Relaxed structures: Ba2SrAg

Films of Ba2SrAg with (010) faces were cut to different thicknesses. Each has the bulk's composition, and bare surfaces. Indices refer to the conventional cell of the ordered crystal (Pnma). The in-plane lattice was held at the bulk's, and all atoms relaxed.

Ba2SrAg (Pnma), relaxed in r2SCAN+rVV10:
{"group": "Pnma", "cell": {"a": 8.563, "b": 11.29, "c": 7.667}, "sites": [["Ag", "4c", 0.1212, 0.75, 0.9606], ["Ba", "8d", 0.1791, 0.0671, 0.1695], ["Sr", "4c", 0.0391, 0.25, 0.652]]}

The (010) surface of Ba2SrAg (Pnma), 5.5 Å film, relaxed in r2SCAN:
8
Lattice="7.7554 0 0 0 8.6192 0 0 0 17.08" pbc="T T F"
Ba 5.17 2.821 6.52
Ba 6.463 7.13 6.52
Ag 7.183 1.023 8.54
Sr 1.275 3.891 8.54
Ag 4.451 5.333 8.54
Sr 2.603 8.201 8.54
Ba 5.17 2.821 10.56
Ba 6.463 7.13 10.56

The (010) surface of Ba2SrAg (Pnma), 5.5 Å film, relaxed in PBEsol:
8
Lattice="7.4749 0 0 0 8.4774 0 0 0 17.08" pbc="T T F"
Ba 4.963 2.771 6.53
Ba 6.249 7.01 6.53
Ag 6.871 0.994 8.54
Sr 1.195 3.846 8.54
Ag 4.341 5.233 8.54
Sr 2.542 8.085 8.54
Ba 4.963 2.771 10.55
Ba 6.249 7.01 10.55

The (010) surface of Ba2SrAg (Pnma), 5.5 Å film, relaxed in r2SCAN+rVV10:
8
Lattice="7.6666 0 0 0 8.5613 0 0 0 17.08" pbc="T T F"
Ba 5.096 2.801 6.51
Ba 6.404 7.082 6.51
Ag 7.079 1.013 8.54
Sr 1.249 3.87 8.54
Ag 4.421 5.294 8.54
Sr 2.584 8.15 8.54
Ba 5.096 2.801 10.57
Ba 6.404 7.082 10.57

The (010) surface of Ba2SrAg (Pnma), 11.1 Å film, relaxed in r2SCAN+rVV10:
16
Lattice="7.6666 0 0 0 8.5613 0 0 0 22.6081" pbc="T T F"
Ba 5.17 2.991 6.575
Ba 6.33 7.272 6.575
Sr 1.25 3.983 8.323
Sr 2.583 8.264 8.323
Ag 7.271 1.117 8.689
Ag 4.229 5.397 8.689
Ba 5.07 2.69 10.66
Ba 6.43 6.97 10.66
Ba 1.237 1.591 11.949
Ba 2.596 5.872 11.949
Ag 3.437 3.164 13.919
Ag 0.396 7.444 13.919
Sr 5.084 0.297 14.285
Sr 6.416 4.578 14.285
Ba 1.336 1.29 16.033
Ba 2.497 5.57 16.033

The (010) surface of Ba2SrAg (Pnma), 16.6 Å film, relaxed in r2SCAN:
24
Lattice="7.7554 0 0 0 8.6192 0 0 0 28.1361" pbc="T T F"
Ba 5.239 2.979 6.428
Ba 6.394 7.288 6.428
Sr 1.271 3.939 8.264
Sr 2.607 8.249 8.264
Ag 7.374 1.075 8.558
Ag 4.259 5.384 8.558
Ba 5.143 2.661 10.489
Ba 6.49 6.971 10.489
Ba 1.279 1.502 11.961
Ba 2.599 5.811 11.961
Sr 5.071 0.283 14.068
Ag 3.561 3.199 14.068
Sr 6.562 4.593 14.068
Ag 0.316 7.509 14.068
Ba 1.279 1.502 16.175
Ba 2.599 5.811 16.175
Ba 5.143 2.661 17.647
Ba 6.49 6.971 17.647
Ag 7.374 1.075 19.578
Ag 4.259 5.384 19.578
Sr 1.271 3.939 19.873
Sr 2.607 8.249 19.873
Ba 5.239 2.979 21.708
Ba 6.394 7.288 21.708

The (010) surface of Ba2SrAg (Pnma), 16.6 Å film, relaxed in PBEsol:
24
Lattice="7.4749 0 0 0 8.4774 0 0 0 28.1361" pbc="T T F"
Ba 5.01 2.862 6.593
Ba 6.202 7.101 6.593
Sr 1.18 3.888 8.476
Sr 2.557 8.127 8.476
Ag 7.043 1.042 8.675
Ag 4.17 5.281 8.675
Ba 4.932 2.652 10.615
Ba 6.28 6.891 10.615
Ba 1.205 1.497 12.012
Ba 2.532 5.735 12.012
Sr 4.846 0.282 14.068
Ag 3.389 3.173 14.068
Sr 6.366 4.521 14.068
Ag 0.348 7.412 14.068
Ba 1.205 1.497 16.124
Ba 2.532 5.735 16.124
Ba 4.932 2.652 17.522
Ba 6.28 6.891 17.522
Ag 7.043 1.042 19.461
Ag 4.17 5.281 19.461
Sr 1.18 3.888 19.66
Sr 2.557 8.127 19.66
Ba 5.01 2.862 21.544
Ba 6.202 7.101 21.544

The (010) surface of Ba2SrAg (Pnma), 16.6 Å film, relaxed in r2SCAN+rVV10:
24
Lattice="7.6666 0 0 0 8.5613 0 0 0 28.1361" pbc="T T F"
Ba 5.156 2.945 6.487
Ba 6.344 7.225 6.487
Sr 1.236 3.922 8.326
Sr 2.597 8.203 8.326
Ag 7.277 1.06 8.616
Ag 4.223 5.341 8.616
Ba 5.085 2.648 10.546
Ba 6.415 6.929 10.546
Ba 1.264 1.498 11.976
Ba 2.569 5.778 11.976
Sr 4.989 0.272 14.068
Ag 3.515 3.19 14.068
Sr 6.511 4.553 14.068
Ag 0.318 7.471 14.068
Ba 1.264 1.498 16.16
Ba 2.569 5.778 16.16
Ba 5.085 2.648 17.59
Ba 6.415 6.929 17.59
Ag 7.277 1.06 19.52
Ag 4.223 5.341 19.52
Sr 1.236 3.922 19.81
Sr 2.597 8.203 19.81
Ba 5.156 2.945 21.649
Ba 6.344 7.225 21.649
